Relaxed structures: CaZn2Sb2

Films of CaZn2Sb2 were cut with (010) or (110) faces. Each has the bulk's composition, and bare surfaces. Indices refer to the conventional cell of the ordered crystal (Amm2). The in-plane lattice was held at the bulk's, and all atoms relaxed.

CaZn2Sb2 (Amm2), relaxed in PBEsol:
{"group": "Amm2", "cell": {"a": 4.335, "b": 4.282, "c": 13.37}, "sites": [["Ca", "2a", 0, 0, 0.999], ["Sb", "2a", 0, 0, 0.6786], ["Sb", "2b", 0.5, 0, 0.4303], ["Zn", "2a", 0, 0, 0.2988], ["Zn", "2b", 0.5, 0, 0.793]]}

The (010) surface of CaZn2Sb2 (Amm2), 12.9 Å film, relaxed in PBEsol:
30
Lattice="13.3699 0 0 0 4.3353 0 0 0 23.7128" pbc="T T F"
Sb 12.248 2.168 4.44
Zn 10.787 0 4.791
Sb 8.834 0 6.583
Ca 13.357 0 6.593
Zn 10.504 2.168 6.57
Sb 2.808 0 8.269
Zn 10.65 0 8.559
Sb 12.438 2.168 8.699
Ca 6.511 0 8.774
Zn 3.914 2.168 9.016
Ca 0.235 0 10.683
Sb 9.068 0 10.728
Zn 10.584 2.168 10.708
Zn 3.921 0 10.836
Sb 5.796 2.168 10.898
Sb 12.481 2.168 12.815
Zn 10.606 0 12.877
Sb 2.383 0 12.984
Ca 6.92 0 13.03
Zn 3.899 2.168 13.005
Zn 10.599 2.168 14.697
Ca 13.196 0 14.939
Sb 5.753 2.168 15.014
Zn 3.965 0 15.154
Sb 9.493 0 15.444
Sb 2.149 0 17.13
Ca 6.672 0 17.12
Zn 3.819 2.168 17.142
Zn 4.102 0 18.922
Sb 5.563 2.168 19.273

The (110) surface of CaZn2Sb2 (Amm2), 12.2 Å film, relaxed in PBEsol:
40
Lattice="6.0934 0 0 0 13.3699 0 0 0 23.666" pbc="T T F"
Sb 2.576 2.575 6.116
Ca 2.417 5.776 6.1
Sb 5.473 5.908 6.393
Zn 0.545 10.792 7.059
Zn 0.525 3.635 7.227
Zn 3.586 10.734 7.388
Sb 1.956 8.752 7.503
Zn 4.099 3.956 7.71
Sb 5.156 12.659 7.898
Ca 2.411 1.586 8.996
Sb 2.556 5.66 9.435
Ca 5.638 6.441 9.406
Sb 5.56 2.485 9.542
Zn 6.054 10.736 9.655
Zn 2.623 9.915 9.848
Sb 1.828 12.309 10.885
Zn 1.129 4.008 11.008
Zn 4.117 4.13 11.052
Sb 4.762 8.967 11.139
Ca 4.867 13.356 11.312
Ca 2.592 6.671 12.354
Sb 2.697 2.282 12.527
Zn 3.342 10.815 12.614
Zn 0.236 10.693 12.658
Sb 5.631 5.624 12.781
Zn 4.836 3.23 13.818
Zn 1.404 4.051 14.011
Sb 1.899 9.17 14.124
Sb 4.903 12.345 14.231
Ca 1.821 13.126 14.26
Ca 5.048 8.271 14.67
Sb 2.303 5.974 15.768
Zn 3.36 10.641 15.956
Sb 5.503 2.067 16.163
Zn 3.873 4.049 16.278
Zn 0.841 10.32 16.439
Zn 0.821 4.107 16.607
Sb 1.986 12.593 17.273
Sb 4.883 9.26 17.55
Ca 5.042 12.461 17.566
